Relaxed structures: LaCu2Zn4

Films of LaCu2Zn4 with (101) faces were cut to different thicknesses. Each has the bulk's composition, and bare surfaces. Indices refer to the conventional cell of the ordered crystal (I4/mmm). The in-plane lattice was held at the bulk's, and all atoms relaxed.

LaCu2Zn4 (I4/mmm), relaxed in r2SCAN+D3(BJ)+SOC:
{"group": "I4/mmm", "cell": {"a": 6.584, "c": 5.084}, "sites": [["Cu", "4d", 0, 0.5, 0.25], ["La", "2a", 0, 0, 0], ["Zn", "8h", 0.1915, 0.1915, 0.5]]}

The (101) surface of LaCu2Zn4 (I4/mmm), 4.0 Å film, relaxed in r2SCAN:
7
Lattice="5.3478 -0.0038 0 -1.2236 5.2059 0 0 0 15.4776" pbc="T T F"
Zn 0.229 1.42 6.351
Zn 2.794 4.655 6.351
Cu 0.396 3.922 6.984
La 2.907 1.932 7.739
Cu -1.154 5.151 8.494
Zn 0.236 2.447 9.126
Zn 1.795 4.414 9.126

The (101) surface of LaCu2Zn4 (I4/mmm), 4.0 Å film, relaxed in PBEsol:
7
Lattice="5.3038 -0.002 0 -1.2118 5.1635 0 0 0 15.4776" pbc="T T F"
Zn 0.241 1.407 6.361
Zn 2.777 4.606 6.361
Cu 0.383 3.899 6.972
La 2.883 1.917 7.739
Cu -1.132 5.1 8.506
Zn 0.222 2.429 9.116
Zn 1.778 4.391 9.116

The (101) surface of LaCu2Zn4 (I4/mmm), 4.0 Å film, relaxed in r2SCAN+D3(BJ)+SOC:
7
Lattice="5.3045 -0.004 0 -1.214 5.1637 0 0 0 15.4776" pbc="T T F"
Zn 0.232 1.413 6.325
Zn 2.768 4.612 6.325
Cu 0.388 3.894 6.976
La 2.883 1.916 7.739
Cu -1.141 5.105 8.501
Zn 0.23 2.423 9.153
Zn 1.784 4.383 9.153

The (101) surface of LaCu2Zn4 (I4/mmm), 8.0 Å film, relaxed in r2SCAN:
14
Lattice="5.3478 -0.0038 0 -1.2236 5.2059 0 0 0 19.4952" pbc="T T F"
Zn 0.213 1.385 6.35
Zn 2.824 4.678 6.35
Cu 0.369 3.943 6.918
La 2.851 1.976 7.516
Cu -0.972 5.006 8.781
Zn 0.056 2.532 9.041
Zn 1.671 4.57 9.041
Zn 1.701 1.228 10.454
Zn 3.316 3.266 10.454
Cu 4.344 0.792 10.714
La 0.521 3.823 11.979
Cu 3.003 1.856 12.578
Zn 0.548 1.12 13.146
Zn 3.159 4.413 13.146

The (101) surface of LaCu2Zn4 (I4/mmm), 8.0 Å film, relaxed in PBEsol:
14
Lattice="5.3038 -0.002 0 -1.2118 5.1635 0 0 0 19.4952" pbc="T T F"
Zn 0.222 1.377 6.379
Zn 2.802 4.631 6.379
Cu 0.347 3.928 6.921
La 2.828 1.961 7.549
Cu -0.97 4.972 8.78
Zn 0.057 2.511 9.038
Zn 1.66 4.534 9.038
Zn 1.686 1.219 10.457
Zn 3.29 3.241 10.457
Cu 4.316 0.781 10.715
La 0.518 3.792 11.946
Cu 2.999 1.825 12.574
Zn 0.544 1.122 13.116
Zn 3.124 4.376 13.116

The (101) surface of LaCu2Zn4 (I4/mmm), 8.0 Å film, relaxed in r2SCAN+D3(BJ)+SOC:
14
Lattice="5.3045 -0.004 0 -1.214 5.1637 0 0 0 19.4952" pbc="T T F"
Zn 0.22 1.378 6.326
Zn 2.799 4.631 6.326
Cu 0.355 3.919 6.909
La 2.833 1.956 7.522
Cu -0.967 4.968 8.778
Zn 0.058 2.511 9.042
Zn 1.659 4.531 9.042
Zn 1.686 1.221 10.453
Zn 3.287 3.24 10.453
Cu 4.312 0.783 10.717
La 0.512 3.796 11.973
Cu 2.989 1.832 12.587
Zn 0.545 1.12 13.169
Zn 3.125 4.373 13.169

The (101) surface of LaCu2Zn4 (I4/mmm), 12.1 Å film, relaxed in r2SCAN:
21
Lattice="5.3478 -0.0038 0 -1.2236 5.2059 0 0 0 23.5128" pbc="T T F"
Zn 0.144 1.443 6.286
Zn 2.752 4.733 6.286
Cu 0.377 3.937 6.898
La 2.799 2.017 7.566
Cu -0.962 4.999 8.757
Zn 0.03 2.493 8.993
Zn 1.703 4.604 8.993
Zn 1.7 1.287 10.481
Zn 3.259 3.253 10.481
Cu 4.383 0.761 10.765
La 0.465 3.867 11.756
Cu 3.119 1.763 12.747
Zn 0.454 1.241 13.032
Zn 3.02 4.477 13.032
Zn 2.124 0.034 14.52
Zn 4.575 3.126 14.52
Cu 1.893 2.735 14.756
La 4.703 0.507 15.947
Cu 0.554 3.797 16.615
Zn 2.011 1.085 17.227
Zn 3.526 2.997 17.227

The (101) surface of LaCu2Zn4 (I4/mmm), 12.1 Å film, relaxed in PBEsol:
21
Lattice="5.3038 -0.002 0 -1.2118 5.1635 0 0 0 23.5128" pbc="T T F"
Zn 0.164 1.423 6.35
Zn 2.744 4.677 6.35
Cu 0.348 3.927 6.92
La 2.779 1.999 7.613
Cu -0.965 4.968 8.777
Zn 0.031 2.48 9.01
Zn 1.684 4.566 9.01
Zn 1.683 1.275 10.497
Zn 3.235 3.232 10.497
Cu 4.344 0.759 10.774
La 0.463 3.836 11.756
Cu 3.097 1.748 12.739
Zn 0.454 1.233 13.016
Zn 2.995 4.438 13.016
Zn 2.107 0.028 14.502
Zn 4.545 3.104 14.502
Cu 1.89 2.704 14.736
La 4.662 0.507 15.9
Cu 0.578 3.745 16.593
Zn 1.974 1.085 17.163
Zn 3.486 2.992 17.163

The (101) surface of LaCu2Zn4 (I4/mmm), 12.1 Å film, relaxed in r2SCAN+D3(BJ)+SOC:
21
Lattice="5.3045 -0.004 0 -1.214 5.1637 0 0 0 23.5128" pbc="T T F"
Zn 0.158 1.427 6.29
Zn 2.737 4.68 6.29
Cu 0.36 3.916 6.902
La 2.786 1.993 7.581
Cu -0.956 4.959 8.771
Zn 0.035 2.475 9.004
Zn 1.689 4.561 9.004
Zn 1.688 1.274 10.487
Zn 3.235 3.226 10.487
Cu 4.347 0.755 10.77
La 0.461 3.835 11.756
Cu 3.094 1.748 12.742
Zn 0.449 1.233 13.026
Zn 2.992 4.441 13.026
Zn 2.101 0.033 14.509
Zn 4.538 3.106 14.509
Cu 1.879 2.712 14.741
La 4.656 0.51 15.932
Cu 0.563 3.755 16.611
Zn 1.979 1.081 17.223
Zn 3.49 2.987 17.223
